Trigonal Tl4C2TeS from first principles

Tl4C2TeS was modelled from In2CTe (R3m; itself made from InAs by substitution) by making a 2 + 2 superlattice of Te and Se (0001) planes, then replacing In by Tl, then replacing Se by S.

Structure relaxed by PBEsol in a DFT program. Relaxed separately: the machine-learned potential PET-MAD-S 1.6.

Computing times, on virtual CPUs of a shared Intel Xeon (Granite Rapids) server
Method | k-points | One run
PBEsol | 4×4×4 | 2.1 min on 1 CPU
r2SCAN+D3(BJ)+SOC | 4×4×4 | 6.1 min on 4 CPUs
HSEsol | 2×2×2 | 29 min on 1 CPU
PET-MAD-S 1.6 | n/a | under 1 s on 1 CPU
One run is the wall time to compute the 16-atom cell from scratch, at fixed geometry with those k-points, plus any analysis of its bands, orbitals and charges, which differs between methods.

The formation energy's elemental references include diamond-cubic C and the S8 molecule.

The crystal is trigonal (R3m). Its primitive cell in extended XYZ format, in Å:
16
Lattice="2.0036 -3.4704 0 -4.0073 0 0 2.0036 -1.1568 -28.3006" pbc="T T T"
C -2.004 -1.157 -27.861
C -2.004 -1.157 -6.994
C 0 -2.314 -14.436
C 2.004 -3.47 -21.16
Tl 0 -2.314 -27.484
Tl 0 -2.314 -6.649
Tl 2.004 -3.47 -14.089
Tl -2.004 -1.157 -20.786
Tl 2.004 -3.47 -23.396
Tl 2.004 -3.47 -1.785
Tl -2.004 -1.157 -9.232
Tl 0 -2.314 -16.683
S 0 -2.314 -24.684
S -2.004 -1.157 -17.963
Te 0 -2.314 -3.496
Te 2.004 -3.47 -10.932

Property | PBEsol | PET-MAD-S 1.6
Formation energy (eV/atom) | 0.853 | 0.723
Volume per atom (Å³) | 24.60 | 25.07

It has no band gap in PBEsol.

At 0 K, PET-MAD-S 1.6 finds a vibration that is very soft or unstable. In PBEsol it is unstable against its elements.